Relaxed structures: BaPd3Ge

One point defect at a time was put into BaPd3Ge: Ge vacancy; Pd vacancy (site 2 of 2). The perfect cell has 30 atoms. Its lattice was held, and the atoms relaxed.

A neutral Ge vacancy in BaPd3Ge (Imma), 30-atom cell, relaxed in r2SCAN:
{"group": "C2/m", "cell": {"a": 12.366, "b": 17.321, "c": 8.026, "beta": 130.47}, "sites": [["Ba", "4i", 0.2472, 0, 0.6967], ["Ba", "8j", 0.2475, 0.165, 0.2989], ["Ge", "2d", 0, 0.5, 0.5], ["Ge", "4g", 0, 0.3338, 0], ["Ge", "4h", 0, 0.1614, 0.5], ["Pd", "4i", 0.2427, 0, 0.1351], ["Pd", "8j", 0.0233, 0.081, 0.781], ["Pd", "8j", 0.0327, 0.2505, 0.7802], ["Pd", "8j", 0.0358, 0.4178, 0.7861], ["Pd", "8j", 0.2476, 0.165, 0.8619]]}

A neutral Ge vacancy in BaPd3Ge (Imma), 30-atom cell, relaxed in PBEsol:
{"group": "C2/m", "cell": {"a": 12.274, "b": 17.044, "c": 8.036, "beta": 130.9}, "sites": [["Ba", "4i", 0.2469, 0, 0.6982], ["Ba", "8j", 0.2471, 0.1647, 0.2955], ["Ge", "2d", 0, 0.5, 0.5], ["Ge", "4g", 0, 0.3331, 0], ["Ge", "4h", 0, 0.1615, 0.5], ["Pd", "4i", 0.2444, 0, 0.1262], ["Pd", "8j", 0.0207, 0.081, 0.7781], ["Pd", "8j", 0.0291, 0.2504, 0.7763], ["Pd", "8j", 0.0305, 0.4175, 0.781], ["Pd", "8j", 0.2479, 0.1648, 0.869]]}

A neutral Pd vacancy (site 2 of 2) in BaPd3Ge (Imma), 30-atom cell, relaxed in r2SCAN:
{"group": "C2", "cell": {"a": 19.09, "b": 9.407, "c": 8.026, "beta": 114.86}, "sites": [["Ba", "4c", 0.0827, 0.1673, 0.3865], ["Ba", "4c", 0.0854, 0.661, 0.2756], ["Ba", "4c", 0.2485, 0.1668, 0.9458], ["Ge", "4c", 0.0822, 0.919, 0.8332], ["Ge", "4c", 0.0858, 0.411, 0.832], ["Ge", "4c", 0.2479, 0.9174, 0.5002], ["Pd", "2a", 0, 0.9489, 0], ["Pd", "2b", 0, 0.45, 0.5], ["Pd", "2b", 0, 0.8787, 0.5], ["Pd", "4c", 0.0799, 0.1731, 0.9501], ["Pd", "4c", 0.0815, 0.664, 0.7313], ["Pd", "4c", 0.1636, 0.8787, 0.6646], ["Pd", "4c", 0.1653, 0.9534, 0.1668], ["Pd", "4c", 0.1669, 0.4549, 0.6626], ["Pd", "4c", 0.1729, 0.3832, 0.1614], ["Pd", "4c", 0.2495, 0.1678, 0.392]]}

A neutral Pd vacancy (site 2 of 2) in BaPd3Ge (Imma), 30-atom cell, relaxed in PBEsol:
{"group": "C2", "cell": {"a": 18.843, "b": 9.277, "c": 8.036, "beta": 115.24}, "sites": [["Ba", "4c", 0.0837, 0.1658, 0.3889], ["Ba", "4c", 0.0857, 0.6605, 0.2796], ["Ba", "4c", 0.2477, 0.1677, 0.9503], ["Ge", "4c", 0.0823, 0.9212, 0.8328], ["Ge", "4c", 0.0846, 0.4103, 0.8325], ["Ge", "4c", 0.2482, 0.9169, 0.4994], ["Pd", "2a", 0, 0.9409, 0], ["Pd", "2b", 0, 0.4473, 0.5], ["Pd", "2b", 0, 0.8818, 0.5], ["Pd", "4c", 0.0757, 0.1748, 0.9582], ["Pd", "4c", 0.0819, 0.6644, 0.7266], ["Pd", "4c", 0.1644, 0.8828, 0.666], ["Pd", "4c", 0.165, 0.951, 0.1661], ["Pd", "4c", 0.1671, 0.451, 0.665], ["Pd", "4c", 0.1719, 0.387, 0.1616], ["Pd", "4c", 0.2495, 0.1678, 0.385]]}
